Hexagonal Lu3InN2 from first principles

Lu3InN2 was modelled from Y3InN2 (P63/mmc) by replacing Y by Lu.

How was it computed?
Structure relaxed by r2SCAN in the program VASP. Relaxed separately: PBEsol (VASP) and the machine-learned potential PET-OMat-S.

Computing times, on virtual CPUs of a shared Intel Xeon server
Method | k-points | One run
r2SCAN (VASP) | 11×11×2 | not given
r2SCAN (GPAW) | 11×11×2 | 13 min on 8 CPUs
PBEsol (VASP) | 11×11×2 | not given
PET-OMat-S | n/a | under 1 s on 1 CPU
One run is the wall time to compute the 12-atom cell from scratch, at fixed geometry with those k-points, plus any analysis of its bands, orbitals and charges, which differs between methods.

The density of states is a broadened average over interpolated bands, and can be 20% or more from the value at the Fermi level itself.

Where are the atoms?
The crystal is hexagonal (P63/mmc). Its primitive cell in POSCAR format:
Lu3InN2
1.0
3.4009 0 0
-1.7005 2.9453 0
0 0 20.7723
N Lu In
4 6 2
Direct
0.3333 0.6667 0.5675
0.6667 0.3333 0.4325
0.6667 0.3333 0.0675
0.3333 0.6667 0.9325
0 0 0
0 0 0.5
0.3333 0.6667 0.1271
0.6667 0.3333 0.8729
0.6667 0.3333 0.6271
0.3333 0.6667 0.3729
0 0 0.25
0 0 0.75

What is known of its stability?
At 0 K, PET-OMat-S finds no imaginary vibration in a supercell of 48 atoms.

What does the calculation predict?
Method | Formation energy (eV/atom) | Volume per atom (Å³) | Bulk modulus (GPa) | Density of states within 0.4 eV of E_F (states/eV per atom)
r2SCAN | −1.545 | 17.34 | n/a | 0.27
PBEsol | −1.454 | 16.90 | n/a | 0.32
PET-OMat-S | −1.412 | 17.45 | 107 | n/a

It has no band gap in r2SCAN, and the states at the Fermi level are mainly Lu d.